Relaxed structures: Sr2CaBi2

Biaxial strain was applied to Sr2CaBi2 in the (001) plane. Positive strain is tensile. Indices refer to the conventional cell of the ordered crystal (Cmc21). The atoms and the rest of the lattice relaxed, so that the only stress is the imposed one.

Sr2CaBi2 (Cmc21), +1% biaxial strain in the (001) plane, relaxed in PBEsol (GPAW):
{"group": "Cmc2_1", "cell": {"a": 5.174, "b": 19.169, "c": 7.407}, "sites": [["Bi", "4a", 0, 0.1813, 0.2186], ["Bi", "4a", 0, 0.4325, 0.2337], ["Ca", "4a", 0, 0.3968, 0.8072], ["Sr", "4a", 0, 0.0191, 0.0018], ["Sr", "4a", 0, 0.1963, 0.7111]]}

Sr2CaBi2 (Cmc21), +1% biaxial strain in the (001) plane, relaxed in r2SCAN (VASP) (doubtful: it relaxed to a cell whose proportions differ from the given one's by over 8%):
{"group": "Cmc2_1", "cell": {"a": 5.094, "b": 19.108, "c": 8.128}, "sites": [["Bi", "4a", 0, 0.1809, 0.236], ["Bi", "4a", 0, 0.4361, 0.221], ["Ca", "4a", 0, 0.3996, 0.8376], ["Sr", "4a", 0, 0.0309, 0.0037], ["Sr", "4a", 0, 0.1991, 0.6742]]}

Sr2CaBi2 (Cmc21), +2% biaxial strain in the (001) plane, relaxed in PBEsol (GPAW):
{"group": "Cmc2_1", "cell": {"a": 5.225, "b": 19.359, "c": 7.279}, "sites": [["Bi", "4a", 0, 0.1806, 0.2209], ["Bi", "4a", 0, 0.4321, 0.2369], ["Ca", "4a", 0, 0.397, 0.7975], ["Sr", "4a", 0, 0.017, 0.0009], ["Sr", "4a", 0, 0.1962, 0.7163]]}

Sr2CaBi2 (Cmc21), +2% biaxial strain in the (001) plane, relaxed in r2SCAN (VASP) (doubtful: it relaxed to a cell whose proportions differ from the given one's by over 8%):
{"group": "Cmc2_1", "cell": {"a": 5.145, "b": 19.297, "c": 7.936}, "sites": [["Bi", "4a", 0, 0.1806, 0.2298], ["Bi", "4a", 0, 0.4358, 0.2234], ["Ca", "4a", 0, 0.3985, 0.8306], ["Sr", "4a", 0, 0.0277, 0.0028], ["Sr", "4a", 0, 0.1982, 0.6859]]}

Sr2CaBi2 (Cmc21), +3% biaxial strain in the (001) plane, relaxed in PBEsol (GPAW):
{"group": "Cmc2_1", "cell": {"a": 5.276, "b": 19.549, "c": 7.178}, "sites": [["Bi", "4a", 0, 0.1798, 0.2235], ["Bi", "4a", 0, 0.432, 0.2404], ["Ca", "4a", 0, 0.3971, 0.7887], ["Sr", "4a", 0, 0.0153, 0.9997], ["Sr", "4a", 0, 0.1962, 0.7202]]}

Sr2CaBi2 (Cmc21), +3% biaxial strain in the (001) plane, relaxed in r2SCAN (VASP) (doubtful: it relaxed to a cell whose proportions differ from the given one's by over 8%):
{"group": "Cmc2_1", "cell": {"a": 5.195, "b": 19.486, "c": 7.73}, "sites": [["Bi", "4a", 0, 0.1804, 0.2234], ["Bi", "4a", 0, 0.4353, 0.226], ["Ca", "4a", 0, 0.3975, 0.8217], ["Sr", "4a", 0, 0.0245, 0.0016], ["Sr", "4a", 0, 0.1973, 0.6998]]}

Sr2CaBi2 (Cmc21), +3% biaxial strain in the (001) plane, other dimensions held, relaxed in PBEsol (GPAW):
{"group": "Cmc2_1", "cell": {"a": 5.276, "b": 19.549, "c": 7.548}, "sites": [["Bi", "4a", 0, 0.1797, 0.2219], ["Bi", "4a", 0, 0.4344, 0.2305], ["Ca", "4a", 0, 0.3971, 0.8111], ["Sr", "4a", 0, 0.0206, 0.0009], ["Sr", "4a", 0, 0.1967, 0.7079]]}

Sr2CaBi2 (Cmc21), +3% biaxial strain in the (001) plane, other dimensions held, relaxed in r2SCAN (VASP) (doubtful: it relaxed to a cell whose proportions differ from the given one's by over 8%):
{"group": "Cmc2_1", "cell": {"a": 5.195, "b": 19.486, "c": 8.285}, "sites": [["Bi", "4a", 0, 0.1795, 0.2412], ["Bi", "4a", 0, 0.4375, 0.2188], ["Ca", "4a", 0, 0.4003, 0.8397], ["Sr", "4a", 0, 0.0322, 0.0035], ["Sr", "4a", 0, 0.2003, 0.6693]]}
